Al2Ni3P (R-3m)

Al2Ni3P was derived from Mg2Ni3P (R-3m) by replacing Mg by Al.

Method
PBE: plane-wave DFT (VASP), gave the structure
PET-OMat-S: machine-learned potential, relaxed for itself

Computing times, on virtual CPUs of a shared server
Method | k-points | One run
PBE (VASP) | 9×9×9 | 2.3 min on 1 CPU
PET-OMat-S | n/a | under 1 s on 1 CPU
One run is the wall time to compute the 6-atom cell from scratch, at fixed geometry with those k-points, plus any analysis of its bands, orbitals and charges, which differs between methods.

A machine-learned potential finds that this structure, once disturbed, distorts and gains at least 22 meV per atom. The density of states is a broadened average over interpolated bands, and can be 20% or more from the value at the Fermi level itself. The properties listed below are for a state with no moment on Ni. The formation energy's elemental references include orthorhombic P.

Structure
The crystal is trigonal (R-3m). Its primitive cell in fractional coordinates:
a, b, c = 4.498, 4.498, 4.498 Å; α, β, γ = 66.18°, 66.18°, 66.18°
Al 0.3737 0.3737 0.3737
Al 0.6263 0.6263 0.6263
P 0 0 0
Ni 0 0 0.5
Ni 0 0.5 0
Ni 0.5 0 0

Properties
Property | PBE | PET-OMat-S
Formation energy (eV/atom) | −0.500 | −0.481
Volume per atom (Å³) | 12.16 | 12.08
Bulk modulus (GPa) | n/a | 160
Density of states at E_F (states/eV per atom) | 0.40 | n/a

It has no band gap in PBE, and the states at the Fermi level are mainly Ni d.

Stability
At 0 K, PET-OMat-S finds it unstable, with imaginary vibration at the zone centre (down to 108i cm⁻¹).